Crystal record: As2RuFeO6 (R3m)

This crystal was derived from Bi2RuFeO6 (R3; itself made from BiFeO3 by substitution) by replacing Bi by As.

Method
Structure relaxed by PBEsol in our DFT code. Also run on that structure: r2SCAN (VASP) and RPBE (VASP). Relaxed separately: the machine-learned potential PET-OMat-S.

Computing times, on virtual CPUs of a shared Intel Xeon (Granite Rapids) server
Method | k-points | One run
PBEsol (our DFT code) | 7×7×7 | 2.4 min on 2 CPUs
RPBE (VASP) | 7×7×7 | not given
r2SCAN (VASP) | 7×7×7 | not given
PET-OMat-S | n/a | under 1 s on 1 CPU
One run is the wall time to compute the 10-atom cell from scratch, at fixed geometry with those k-points, plus any analysis of its bands, orbitals and charges, which differs between methods.

The density of states is a broadened average over interpolated bands, and can be 20% or more from the value at the Fermi level itself. PBEsol often misses the gap of magnetic compounds like this one. Bulk As2RuFeO6 was computed with parallel spins. At its relaxed geometry under PBEsol, one antiparallel start ends within 15 meV per magnetic atom, so the true order is left open.

Structure
The crystal is trigonal (R3m). Its primitive cell in POSCAR format:
As2RuFeO6
1.0
2.7609 1.594 4.8804
-2.7609 1.594 4.8804
0 -3.188 4.8804
O Fe Ru As
6 1 1 2
Direct
0.9577 0.9577 0.4125
0.9577 0.4125 0.9577
0.4125 0.9577 0.9577
0.4567 0.9171 0.4567
0.9171 0.4567 0.4567
0.4567 0.4567 0.9171
0.7217 0.7217 0.7217
0.2085 0.2085 0.2085
0.5351 0.5351 0.5351
0.0302 0.0302 0.0302

Properties
Property | Method and value
Spin moment per atom (μB) | r2SCAN gives 0.47, RPBE gives 0.47
Volume per atom (Å³) | PET-OMat-S gives 14.08
Density of states at E_F (states/eV per atom) | r2SCAN gives 0.58, RPBE gives 0.65

Stability
At 0 K, PET-OMat-S finds it unstable, with imaginary vibration at the zone centre (down to 28i cm⁻¹).